Relaxed structures: Co3Sn2S2

The amount of Sb in Co3Sn2S2 was varied, by putting it in place of one Sn atom (8-fold site) in cells of 28 and 14 atoms. In each cell the atoms and the lattice relaxed.

Sb substituting for Sn (8-fold site) in Co3Sn2S2 (R-3m), 12.5% Sb, spin-polarized, relaxed in PBE (VASP):
{"group": "R-3m", "cell": {"a": 10.798, "c": 13.119}, "sites": [["Co", "18g", 0, 0.2489, 0.5], ["Co", "18h", 0.0836, 0.1671, 0.168], ["S", "6c", 0, 0, 0.2814], ["S", "18h", 0.001, 0.5005, 0.7195], ["Sb", "3b", 0, 0, 0.5], ["Sn", "3a", 0, 0, 0], ["Sn", "9d", 0, 0.5, 0.5], ["Sn", "9e", 0, 0.5, 0]]}

Sb substituting for Sn (8-fold site) in Co3Sn2S2 (R-3m), 25% Sb, spin-polarized, relaxed in PBE (VASP):
{"group": "R-3m", "cell": {"a": 5.41, "c": 26.208}, "sites": [["Co", "9d", 0, 0.5, 0.5], ["Co", "9e", 0, 0.5, 0], ["S", "6c", 0, 0, 0.1092], ["S", "6c", 0, 0, 0.3902], ["Sb", "3b", 0, 0, 0.5], ["Sn", "3a", 0, 0, 0], ["Sn", "6c", 0, 0, 0.2505]]}
